Relaxed structures: LiAg2SbSe4

In LiAg2SbSe4, every Sb atom was replaced by P, Ta or Bi. Each began in the structure of LiAg2SbSe4, and the atoms and the lattice relaxed within its symmetry.

LiAg2SbSe4 (I-4), relaxed in PBEsol (VASP):
{"group": "I-4", "cell": {"a": 5.953, "c": 11.689}, "sites": [["Ag", "2b", 0, 0, 0.5], ["Ag", "2d", 0, 0.5, 0.75], ["Li", "2a", 0, 0, 0], ["Sb", "2c", 0, 0.5, 0.25], ["Se", "8g", 0.239, 0.2506, 0.1226]]}

LiAg2SbSe4 (I-4), relaxed in SOGGA (VASP):
{"group": "I-4", "cell": {"a": 5.926, "c": 11.633}, "sites": [["Ag", "2b", 0, 0, 0.5], ["Ag", "2d", 0, 0.5, 0.75], ["Li", "2a", 0, 0, 0], ["Sb", "2c", 0, 0.5, 0.25], ["Se", "8g", 0.2391, 0.2501, 0.1224]]}

LiAg2SbSe4 (I-4), relaxed in r2SCAN0 (VASP):
{"group": "I-4", "cell": {"a": 6.039, "c": 11.625}, "sites": [["Ag", "2b", 0, 0, 0.5], ["Ag", "2d", 0, 0.5, 0.75], ["Li", "2a", 0, 0, 0], ["Sb", "2c", 0, 0.5, 0.25], ["Se", "8g", 0.227, 0.2565, 0.1247]]}

LiAg2PSe4 (I-4), relaxed in PBEsol (VASP):
{"group": "I-4", "cell": {"a": 5.806, "c": 11.135}, "sites": [["Ag", "2b", 0, 0, 0.5], ["Ag", "2d", 0, 0.5, 0.75], ["Li", "2a", 0, 0, 0], ["P", "2c", 0, 0.5, 0.25], ["Se", "8g", 0.2146, 0.2729, 0.1321]]}

LiAg2PSe4 (I-4), relaxed in SOGGA (VASP):
{"group": "I-4", "cell": {"a": 5.778, "c": 11.081}, "sites": [["Ag", "2b", 0, 0, 0.5], ["Ag", "2d", 0, 0.5, 0.75], ["Li", "2a", 0, 0, 0], ["P", "2c", 0, 0.5, 0.25], ["Se", "8g", 0.2147, 0.2723, 0.1319]]}

LiAg2TaSe4 (I-4), relaxed in PBEsol (VASP):
{"group": "I-4", "cell": {"a": 5.896, "c": 11.578}, "sites": [["Ag", "2b", 0, 0, 0.5], ["Ag", "2d", 0, 0.5, 0.75], ["Li", "2a", 0, 0, 0], ["Se", "8g", 0.2288, 0.2596, 0.1286], ["Ta", "2c", 0, 0.5, 0.25]]}

LiAg2TaSe4 (I-4), relaxed in SOGGA (VASP):
{"group": "I-4", "cell": {"a": 5.869, "c": 11.526}, "sites": [["Ag", "2b", 0, 0, 0.5], ["Ag", "2d", 0, 0.5, 0.75], ["Li", "2a", 0, 0, 0], ["Se", "8g", 0.2294, 0.2588, 0.1283], ["Ta", "2c", 0, 0.5, 0.25]]}

LiAg2TaSe4 (I-4), relaxed in r2SCAN0 (VASP):
{"group": "I-4", "cell": {"a": 5.999, "c": 11.56}, "sites": [["Ag", "2b", 0, 0, 0.5], ["Ag", "2d", 0, 0.5, 0.75], ["Li", "2a", 0, 0, 0], ["Se", "8g", 0.2206, 0.2622, 0.1296], ["Ta", "2c", 0, 0.5, 0.25]]}

LiAg2BiSe4 (I-4), relaxed in PBEsol (VASP):
{"group": "I-4", "cell": {"a": 6.001, "c": 11.823}, "sites": [["Ag", "2b", 0, 0, 0.5], ["Ag", "2d", 0, 0.5, 0.75], ["Bi", "2c", 0, 0.5, 0.25], ["Li", "2a", 0, 0, 0], ["Se", "8g", 0.2389, 0.7468, 0.882]]}

LiAg2BiSe4 (I-4), relaxed in SOGGA (VASP):
{"group": "I-4", "cell": {"a": 5.977, "c": 11.753}, "sites": [["Ag", "2b", 0, 0, 0.5], ["Ag", "2d", 0, 0.5, 0.75], ["Bi", "2c", 0, 0.5, 0.25], ["Li", "2a", 0, 0, 0], ["Se", "8g", 0.2386, 0.7469, 0.8823]]}

LiAg2PSe4 (I-4), held on the lattice of LiAg2SbSe4, relaxed in r2SCAN (VASP):
{"group": "I-4", "cell": {"a": 6.037, "c": 11.711}, "sites": [["Ag", "2b", 0, 0, 0.5], ["Ag", "2d", 0, 0.5, 0.75], ["Li", "2a", 0, 0, 0], ["P", "2c", 0, 0.5, 0.25], ["Se", "8g", 0.2109, 0.2842, 0.137]]}

LiAg2PSe4 (I-4), held on the lattice of LiAg2SbSe4, relaxed in PBEsol (VASP):
{"group": "I-4", "cell": {"a": 5.952, "c": 11.69}, "sites": [["Ag", "2b", 0, 0, 0.5], ["Ag", "2d", 0, 0.5, 0.75], ["Li", "2a", 0, 0, 0], ["P", "2c", 0, 0.5, 0.25], ["Se", "8g", 0.2179, 0.7186, 0.3637]]}

LiAg2PSe4 (I-4), held on the lattice of LiAg2SbSe4, relaxed in SOGGA (VASP):
{"group": "I-4", "cell": {"a": 5.926, "c": 11.632}, "sites": [["Ag", "2b", 0, 0, 0.5], ["Ag", "2d", 0, 0.5, 0.75], ["Li", "2a", 0, 0, 0], ["P", "2c", 0, 0.5, 0.25], ["Se", "8g", 0.2182, 0.719, 0.3638]]}
